Relaxed structures: Mo2S2SeTe

One point defect at a time was put into Mo2S2SeTe: Se vacancy; Mo vacancy (next to 3 S and 3 Se); Te vacancy. The perfect cell has 24 atoms. Its lattice was held, and the atoms relaxed.

A neutral Se vacancy in Mo2S2SeTe (P3m1), 24-atom cell, spin-polarized, relaxed in r2SCAN+D3(BJ) (VASP):
{"group": "P3m1", "cell": {"a": 6.58, "c": 12.956}, "sites": [["Mo", "1a", 0, 0, 0.7346], ["Mo", "1c", "2/3", "1/3", 0.2718], ["Mo", "3d", 0.1667, 0.3335, 0.2714], ["Mo", "3d", 0.5032, 0.0065, 0.7346], ["S", "1a", 0, 0, 0.3857], ["S", "1c", "2/3", "1/3", 0.6196], ["S", "3d", 0.0002, 0.5001, 0.3858], ["S", "3d", 0.1699, 0.3398, 0.6195], ["Se", "3d", 0.1657, 0.3313, 0.8637], ["Te", "1a", 0, 0, 0.1234], ["Te", "3d", 0.5004, 0.0007, 0.1233]]}

A neutral Mo vacancy (next to 3 S and 3 Se) in Mo2S2SeTe (P3m1), 24-atom cell, spin-polarized, relaxed in r2SCAN+D3(BJ) (VASP):
{"group": "P3m1", "cell": {"a": 6.58, "c": 12.956}, "sites": [["Mo", "1c", "2/3", "1/3", 0.2739], ["Mo", "3d", 0.0115, 0.5058, 0.7276], ["Mo", "3d", 0.1666, 0.3333, 0.2734], ["S", "1a", 0, 0, 0.3873], ["S", "1c", "2/3", "1/3", 0.6159], ["S", "3d", 0.0006, 0.5003, 0.3876], ["S", "3d", 0.1641, 0.3281, 0.6233], ["Se", "1c", "2/3", "1/3", 0.8547], ["Se", "3d", 0.1728, 0.3455, 0.8655], ["Te", "1a", 0, 0, 0.1248], ["Te", "3d", 0.5003, 0.0007, 0.125]]}

A neutral Mo vacancy (next to 3 S and 3 Se) in Mo2S2SeTe (P3m1), 24-atom cell, spin-polarized, relaxed in PBE+D3(BJ) (GPAW):
{"group": "P3m1", "cell": {"a": 6.524, "c": 12.637}, "sites": [["Mo", "1c", "2/3", "1/3", 0.2729], ["Mo", "3d", 0.0067, 0.5033, 0.7292], ["Mo", "3d", 0.1666, 0.3333, 0.2721], ["S", "1a", 0, 0, 0.3897], ["S", "1c", "2/3", "1/3", 0.6127], ["S", "3d", 0.0008, 0.5004, 0.3903], ["S", "3d", 0.162, 0.3239, 0.6221], ["Se", "1c", "2/3", "1/3", 0.8623], ["Se", "3d", 0.1697, 0.3394, 0.8703], ["Te", "1a", 0, 0, 0.1185], ["Te", "3d", 0.5004, 0.0009, 0.1185]]}

A neutral Te vacancy in Mo2S2SeTe (P3m1), 24-atom cell, spin-polarized, relaxed in r2SCAN+D3(BJ) (VASP):
{"group": "P3m1", "cell": {"a": 6.58, "c": 12.956}, "sites": [["Mo", "1a", 0, 0, 0.7353], ["Mo", "1c", "2/3", "1/3", 0.2724], ["Mo", "3d", 0.0001, 0.5001, 0.7358], ["Mo", "3d", 0.1593, 0.3185, 0.2718], ["S", "1a", 0, 0, 0.3898], ["S", "1c", "2/3", "1/3", 0.6197], ["S", "3d", 0.0078, 0.5039, 0.3841], ["S", "3d", 0.1668, 0.3337, 0.6197], ["Se", "1c", "2/3", "1/3", 0.8647], ["Se", "3d", 0.1662, 0.3324, 0.8649], ["Te", "3d", 0.5009, 0.0018, 0.124]]}

A neutral Te vacancy in Mo2S2SeTe (P3m1), 24-atom cell, spin-polarized, relaxed in PBE+D3(BJ) (GPAW):
{"group": "P3m1", "cell": {"a": 6.524, "c": 12.637}, "sites": [["Mo", "1a", 0, 0, 0.7354], ["Mo", "1c", "2/3", "1/3", 0.2719], ["Mo", "3d", 0.0002, 0.5001, 0.7362], ["Mo", "3d", 0.1592, 0.3183, 0.2709], ["S", "1a", 0, 0, 0.3931], ["S", "1c", "2/3", "1/3", 0.6162], ["S", "3d", 0.008, 0.504, 0.3871], ["S", "3d", 0.1669, 0.3338, 0.6161], ["Se", "1c", "2/3", "1/3", 0.8697], ["Se", "3d", 0.166, 0.332, 0.8699], ["Te", "3d", 0.5007, 0.0015, 0.1185]]}
